Relaxed structures: Pd5Bi2

One point defect at a time was put into Pd5Bi2: Pd vacancy (site 1 of 4); Pd vacancy (site 3 of 4); Pd-on-Bi antisite (11-fold site). The perfect cell has 28 atoms. Its lattice was held, and the atoms relaxed.

Pd5Bi2 (P-1), relaxed in r2SCAN:
{"group": "P-1", "cell": {"a": 5.86, "b": 6.8, "c": 7.721, "alpha": 115.13, "beta": 112.3, "gamma": 90.0}, "sites": [["Bi", "2i", 0.1004, 0.4039, 0.2011], ["Bi", "2i", 0.3701, 0.1446, 0.7405], ["Pd", "2i", 0.025, 0.7359, 0.5469], ["Pd", "2i", 0.1322, 0.8571, 0.2647], ["Pd", "2i", 0.2491, 0.0002, 0.0005], ["Pd", "2i", 0.404, 0.5884, 0.8081], ["Pd", "2i", 0.4791, 0.2642, 0.4536]]}

Pd5Bi2 (P-1), relaxed in PBEsol:
{"group": "P-1", "cell": {"a": 5.796, "b": 6.762, "c": 7.644, "alpha": 115.1, "beta": 112.28, "gamma": 90.0}, "sites": [["Bi", "2i", 0.0979, 0.4068, 0.1963], ["Bi", "2i", 0.37, 0.1457, 0.7403], ["Pd", "2i", 0.0255, 0.7336, 0.5479], ["Pd", "2i", 0.1349, 0.8636, 0.2698], ["Pd", "2i", 0.2485, 0.0002, 0.0003], ["Pd", "2i", 0.4041, 0.5885, 0.8081], ["Pd", "2i", 0.4783, 0.2665, 0.4525]]}

A neutral Pd vacancy (site 1 of 4) in Pd5Bi2 (P-1), 28-atom cell, relaxed in r2SCAN:
27
Lattice="-7.1429 -2.9302 0.0026 -4.0237 2.9302 -6.0397 3.1191 -5.8604 -6.0423" pbc="T T T"
Pd -3.212 -2.956 -11.177
Pd -5.568 -4.386 -10.479
Bi -0.701 -2.929 -9.655
Pd -7.934 -2.916 -9.609
Pd -4.108 -5.834 -8.517
Bi -4.223 -2.874 -8.413
Pd -6.458 -4.401 -7.624
Pd 0.722 -4.388 -7.623
Pd -6.508 -1.458 -7.632
Bi -1.71 -5.86 -6.899
Bi -8.934 -2.975 -6.924
Pd -1.703 -2.925 -6.928
Pd -4 -7.329 -6.037
Pd -4.025 -4.366 -6.041
Pd -4.027 1.451 -6.04
Pd -6.364 -2.931 -5.18
Bi 0.823 -2.935 -5.157
Bi -6.271 -0.048 -5.175
Pd -1.63 -1.446 -4.475
Pd -1.601 -4.385 -4.449
Pd -8.73 -1.479 -4.445
Bi -3.86 -2.877 -3.666
Pd -3.924 -0.003 -3.561
Pd -0.137 -2.947 -2.463
Bi -7.314 -2.935 -2.427
Pd -2.43 -1.477 -1.599
Pd -4.811 -2.964 -0.878

A neutral Pd vacancy (site 1 of 4) in Pd5Bi2 (P-1), 28-atom cell, relaxed in PBEsol:
27
Lattice="-7.0739 -2.8978 0.0079 -3.9805 2.8978 -6.0053 3.0934 -5.7957 -6.0132" pbc="T T T"
Pd -3.192 -2.924 -11.153
Pd -5.525 -4.339 -10.407
Bi -0.734 -2.895 -9.584
Pd -7.855 -2.885 -9.549
Pd -4.054 -5.768 -8.475
Bi -4.132 -2.84 -8.374
Pd -6.373 -4.352 -7.599
Pd 0.743 -4.339 -7.597
Pd -6.423 -1.439 -7.606
Bi -1.68 -5.801 -6.866
Bi -8.849 -2.95 -6.883
Pd -1.658 -2.905 -6.848
Pd -8.724 -0.035 -6.838
Pd -3.955 -7.251 -6.001
Pd -3.983 -4.322 -6.006
Pd -3.983 1.448 -6.005
Pd -6.327 -2.908 -5.193
Bi 0.812 -2.906 -5.124
Bi -6.201 -0.057 -5.145
Pd -1.6 -4.339 -4.406
Pd -8.657 -1.458 -4.401
Pd -1.63 -1.427 -4.434
Bi -3.865 -2.841 -3.637
Pd -3.884 0.009 -3.531
Pd -0.137 -2.904 -2.456
Bi -7.195 -2.899 -2.428
Pd -2.392 -1.457 -1.602

A neutral Pd vacancy (site 3 of 4) in Pd5Bi2 (P-1), 28-atom cell, relaxed in r2SCAN:
27
Lattice="-7.1429 -2.9302 0.0026 -4.0237 2.9302 -6.0397 3.1191 -5.8604 -6.0423" pbc="T T T"
Pd -3.248 -2.925 -11.213
Pd -5.622 -4.386 -10.479
Pd -7.95 -2.931 -9.601
Bi -0.709 -2.931 -9.64
Bi -4.249 -2.958 -8.47
Pd -6.456 -4.408 -7.615
Pd 0.694 -4.381 -7.629
Pd -6.442 -1.447 -7.604
Bi -1.733 -5.869 -6.93
Bi -8.868 -2.919 -6.914
Pd -1.717 -2.939 -6.936
Pd -4.016 -7.323 -6.061
Pd -4.025 -4.412 -6.073
Pd -4.024 -1.471 -6.041
Pd -4.027 1.475 -6.037
Bi 0.825 -2.937 -5.173
Pd -6.33 -2.933 -5.132
Bi -6.348 0.006 -5.129
Pd -1.612 -4.417 -4.464
Pd -1.582 -1.451 -4.47
Pd -8.717 -1.453 -4.432
Bi -3.825 -2.932 -3.6
Pd -3.881 0.001 -3.574
Pd -0.086 -2.929 -2.492
Bi -7.359 -2.901 -2.421
Pd -2.423 -1.488 -1.581
Pd -4.818 -2.926 -0.878

A neutral Pd vacancy (site 3 of 4) in Pd5Bi2 (P-1), 28-atom cell, relaxed in PBEsol:
27
Lattice="-7.0739 -2.8978 0.0079 -3.9805 2.8978 -6.0053 3.0934 -5.7957 -6.0132" pbc="T T T"
Pd -3.226 -2.895 -11.192
Pd -5.577 -4.338 -10.413
Bi -0.741 -2.898 -9.574
Pd -7.866 -2.899 -9.543
Bi -4.163 -2.933 -8.44
Pd -6.368 -4.364 -7.585
Pd 0.711 -4.328 -7.605
Pd -6.36 -1.431 -7.572
Bi -1.71 -5.801 -6.907
Bi -8.768 -2.889 -6.877
Pd -1.68 -2.907 -6.857
Pd -3.976 -7.245 -6.023
Pd -3.982 -4.359 -6.033
Pd -3.979 -1.459 -6.006
Pd -3.982 1.462 -6.004
Pd -6.282 -2.9 -5.141
Bi 0.811 -2.906 -5.138
Bi -6.286 0.007 -5.085
Pd -1.607 -4.369 -4.424
Pd -8.643 -1.434 -4.395
Pd -1.576 -1.437 -4.429
Bi -3.828 -2.901 -3.561
Pd -3.834 0.001 -3.556
Pd -0.083 -2.899 -2.475
Bi -7.248 -2.862 -2.42
Pd -2.382 -1.47 -1.584
Pd -4.757 -2.891 -0.834

A neutral Pd-on-Bi antisite (11-fold site) in Pd5Bi2 (P-1), 28-atom cell, relaxed in r2SCAN:
28
Lattice="-7.1429 -2.9302 0.0026 -4.0237 2.9302 -6.0397 3.1191 -5.8604 -6.0423" pbc="T T T"
Pd -3.21 -3.032 -11.192
Pd -5.591 -4.441 -10.47
Bi -0.741 -2.973 -9.651
Pd -7.929 -2.942 -9.592
Pd -4.032 -5.876 -8.526
Bi -4.201 -2.958 -8.484
Pd -6.422 -1.433 -7.653
Pd -6.435 -4.414 -7.632
Pd 0.68 -4.409 -7.625
Bi -1.679 -5.9 -6.881
Bi -8.834 -2.893 -6.885
Pd -1.727 -2.888 -6.908
Pd -4.083 1.41 -6.052
Pd -4.02 -7.351 -6.022
Pd -4.015 -4.383 -6.022
Pd -4.093 -1.402 -6.047
Bi 0.822 -2.927 -5.176
Pd -6.347 -2.838 -5.168
Pd -6.41 0.002 -5.208
Pd -1.579 -4.409 -4.457
Pd -8.729 -1.429 -4.425
Pd -1.621 -1.417 -4.442
Bi -3.849 -2.889 -3.633
Pd -4.064 0.01 -3.578
Pd -0.055 -2.919 -2.499
Bi -7.311 -2.904 -2.44
Pd -2.414 -1.491 -1.605
Pd -4.774 -2.95 -0.84

A neutral Pd-on-Bi antisite (11-fold site) in Pd5Bi2 (P-1), 28-atom cell, relaxed in PBEsol:
28
Lattice="-7.0739 -2.8978 0.0079 -3.9805 2.8978 -6.0053 3.0934 -5.7957 -6.0132" pbc="T T T"
Pd -3.18 -2.999 -11.164
Pd -5.533 -4.392 -10.409
Bi -0.759 -2.934 -9.584
Pd -7.837 -2.912 -9.54
Pd -3.989 -5.808 -8.487
Bi -4.112 -2.922 -8.45
Pd -6.349 -4.362 -7.6
Pd 0.699 -4.361 -7.6
Pd -6.347 -1.416 -7.612
Bi -1.658 -5.825 -6.856
Bi -8.742 -2.869 -6.852
Pd -1.69 -2.858 -6.829
Pd -8.701 -0.021 -6.81
Pd -3.974 -7.269 -5.989
Pd -3.974 -4.332 -5.987
Pd -4.052 -1.391 -6.009
Pd -4.04 1.396 -6.014
Pd -6.296 -2.806 -5.167
Pd -6.347 0.001 -5.175
Bi 0.809 -2.895 -5.145
Pd -1.574 -4.363 -4.418
Pd -8.652 -1.413 -4.389
Pd -1.621 -1.399 -4.4
Bi -3.848 -2.863 -3.592
Pd -4.017 0.012 -3.564
Pd -0.061 -2.888 -2.484
Bi -7.2 -2.875 -2.433
Pd -2.384 -1.478 -1.596
